Tetragonal CdIrSi3 from first principles

This crystal was built from LaIrSi3 (I4mm) by replacing La by Cd.

PBEsol: plane-wave DFT, gave the structure
PET-MAD-S 1.6: machine-learned potential, relaxed for itself

Computing times, on virtual CPUs of a shared Intel Xeon (Granite Rapids) server
Method | k-points | One run
PBEsol | 9×9×9 | 14 s on 1 CPU
PET-MAD-S 1.6 | n/a | under 1 s on 1 CPU
One run is the wall time to compute the 5-atom cell from scratch, at fixed geometry with those k-points, plus any analysis of its bands, orbitals and charges, which differs between methods.

PBEsol: This metal's shear constants change too much with the k-mesh or smearing to give. The plasma energy is the unscreened one, from the bands' slopes on the Fermi surface, which was sampled on a fine grid of its own, and not on the k-mesh. It is not the plasmon's energy, which is shifted by transitions between bands. Among metals that have been measured, Drude fits to optical data mostly come within 10% of such values for simple and noble metals. They are up to about 40% lower for transition metals and their compounds, and lower still for strongly correlated ones. The mean over directions is a root mean square. Spin-orbit coupling can matter with Ir: in tests on metals with 5d elements, it lowered the plasma energy by 5% typically and 17% at most. The product ρλ of resistivity and mean free path follows from the Fermi surface alone, which was sampled on a fine grid of its own, and not on the k-mesh. It assumes one mean free path λ for all electrons, and gives neither ρ nor λ by itself. The smaller it is, the less resistivity a thin film's or wire's surfaces add. As a guide to real films it is rough: among metals that have been measured, fits to resistivity against thickness match it for some, and are larger for most, at times tenfold. The mean over directions is a harmonic one, and can be far from the value in any one direction: here the values in the basal plane and along c differ by a factor of up to 1.6. Spin-orbit coupling can matter with Ir: in tests on W and Pt, it raised ρλ by 10 to 25%.

Property | PBEsol | PET-MAD-S 1.6
Formation energy (eV/atom) | −0.174 | −0.125
Volume per atom (Å³) | 16.20 | 16.17
Drude plasma energy (mean over directions), in eV | 5.42 | n/a
Resistivity times mean free path, ρλ (mean over directions), in 10⁻¹⁶ Ω m² | 12.0 | n/a

It has no band gap in PBEsol.

At 0 K, PET-MAD-S 1.6 finds no imaginary vibration in a supercell of 40 atoms.

The crystal is tetragonal (I4mm). Its primitive cell in fractional coordinates:
a, b, c = 3.863, 3.863, 6.076 Å; α, β, γ = 108.53°, 71.47°, 90°
Si 0.24 0.26 0.5199
Si 0.74 0.76 0.5199
Si 0.5954 0.4046 0.8092
Cd 0.9633 0.0367 0.0734
Ir 0.3717 0.6283 0.2565